Relaxed structures: PdCoO2

The amount of W in PdCoO2 was varied, by putting it in place of one Co atom in cells of 28 and 16 atoms. In each cell the atoms and the lattice relaxed.

W substituting for Co in PdCoO2 (R-3m), 14.3% W, relaxed in r2SCAN:
{"group": "R-3", "cell": {"a": 7.545, "c": 18.141}, "sites": [["Co", "18f", 0.0447, 0.2337, 0.6663], ["O", "6c", 0, 0, 0.3873], ["O", "18f", 0.0477, 0.2425, 0.0566], ["O", "18f", 0.0479, 0.237, 0.2807], ["Pd", "3b", 0, 0, 0.5], ["Pd", "18f", 0.0482, 0.2405, 0.1692], ["W", "3a", 0, 0, 0]]}

W substituting for Co in PdCoO2 (R-3m), 14.3% W, relaxed in PBEsol:
{"group": "R-3", "cell": {"a": 7.463, "c": 18.125}, "sites": [["Co", "18f", 0.0472, 0.2372, 0.6662], ["O", "6c", 0, 0, 0.3876], ["O", "18f", 0.0476, 0.2423, 0.0593], ["O", "18f", 0.0482, 0.2373, 0.2807], ["Pd", "3b", 0, 0, 0.5], ["Pd", "18f", 0.048, 0.2405, 0.1705], ["W", "3a", 0, 0, 0]]}

W substituting for Co in PdCoO2 (R-3m), 14.3% W, relaxed in r2SCAN+rVV10:
{"group": "R-3", "cell": {"a": 7.51, "c": 18.106}, "sites": [["Co", "18f", 0.0449, 0.8109, 0.6663], ["O", "6c", 0, 0, 0.3875], ["O", "18f", 0.0478, 0.8048, 0.057], ["O", "18f", 0.0479, 0.8109, 0.2805], ["Pd", "3b", 0, 0, 0.5], ["Pd", "18f", 0.0481, 0.8076, 0.1693], ["W", "3a", 0, 0, 0]]}

W substituting for Co in PdCoO2 (R-3m), 14.3% W, relaxed in HSE06:
{"group": "R-3", "cell": {"a": 7.587, "c": 17.879}, "sites": [["Co", "18f", 0.0434, 0.2321, 0.6662], ["O", "6c", 0, 0, 0.3873], ["O", "18f", 0.0477, 0.2366, 0.2808], ["O", "18f", 0.0482, 0.2448, 0.0548], ["Pd", "3b", 0, 0, 0.5], ["Pd", "18f", 0.0486, 0.2408, 0.1679], ["W", "3a", 0, 0, 0]]}

W substituting for Co in PdCoO2 (R-3m), 25% W, relaxed in r2SCAN:
{"group": "R-3m", "cell": {"a": 5.764, "c": 18.278}, "sites": [["Co", "9e", 0, 0.5, 0], ["O", "6c", 0, 0, 0.3875], ["O", "18h", 0.009, 0.5045, 0.388], ["Pd", "3b", 0, 0, 0.5], ["Pd", "9d", 0, 0.5, 0.5], ["W", "3a", 0, 0, 0]]}

W substituting for Co in PdCoO2 (R-3m), 25% W, relaxed in PBEsol:
{"group": "R-3m", "cell": {"a": 5.683, "c": 18.326}, "sites": [["Co", "9e", 0, 0.5, 0], ["O", "6c", 0, 0, 0.3881], ["O", "18h", 0.0105, 0.5052, 0.3899], ["Pd", "3b", 0, 0, 0.5], ["Pd", "9d", 0, 0.5, 0.5], ["W", "3a", 0, 0, 0]]}

W substituting for Co in PdCoO2 (R-3m), 25% W, relaxed in r2SCAN+rVV10:
{"group": "R-3m", "cell": {"a": 5.736, "c": 18.246}, "sites": [["Co", "9e", 0, 0.5, 0], ["O", "6c", 0, 0, 0.3877], ["O", "18h", 0.0097, 0.5048, 0.3883], ["Pd", "3b", 0, 0, 0.5], ["Pd", "9d", 0, 0.5, 0.5], ["W", "3a", 0, 0, 0]]}

W substituting for Co in PdCoO2 (R-3m), 25% W, relaxed in HSE06:
{"group": "R-3m", "cell": {"a": 5.808, "c": 17.958}, "sites": [["Co", "9e", 0, 0.5, 0], ["O", "6c", 0, 0, 0.387], ["O", "18h", 0.0108, 0.5054, 0.3866], ["Pd", "3b", 0, 0, 0.5], ["Pd", "9d", 0, 0.5, 0.5], ["W", "3a", 0, 0, 0]]}
